Relaxed structures: YSb

In YSb, every Y atom was replaced by Sc or La. Each began in the structure of YSb, and the atoms and the lattice relaxed within its symmetry.

ScSb (Fm-3m), relaxed in AM05 (SIESTA):
{"group": "Fm-3m", "cell": {"a": 5.822}, "sites": [["Sb", "4a", 0, 0, 0], ["Sc", "4b", 0, 0, 0.5]]}

LaSb (Fm-3m), held on the lattice of YSb, relaxed in PBEsol (VASP):
{"group": "Fm-3m", "cell": {"a": 6.118}, "sites": [["La", "4b", 0, 0, 0.5], ["Sb", "4a", 0, 0, 0]]}

LaSb (Fm-3m), held on the lattice of YSb, relaxed in PBE (Quantum ESPRESSO):
{"group": "Fm-3m", "cell": {"a": 6.204}, "sites": [["La", "4b", 0, 0, 0.5], ["Sb", "4a", 0, 0, 0]]}

LaSb (Fm-3m), held on the lattice of YSb, relaxed in r2SCAN (GPAW):
{"group": "Fm-3m", "cell": {"a": 6.202}, "sites": [["La", "4b", 0, 0, 0.5], ["Sb", "4a", 0, 0, 0]]}

LaSb (Fm-3m), held on the lattice of YSb, relaxed in AM05 (SIESTA):
{"group": "Fm-3m", "cell": {"a": 6.124}, "sites": [["La", "4b", 0, 0, 0.5], ["Sb", "4a", 0, 0, 0]]}
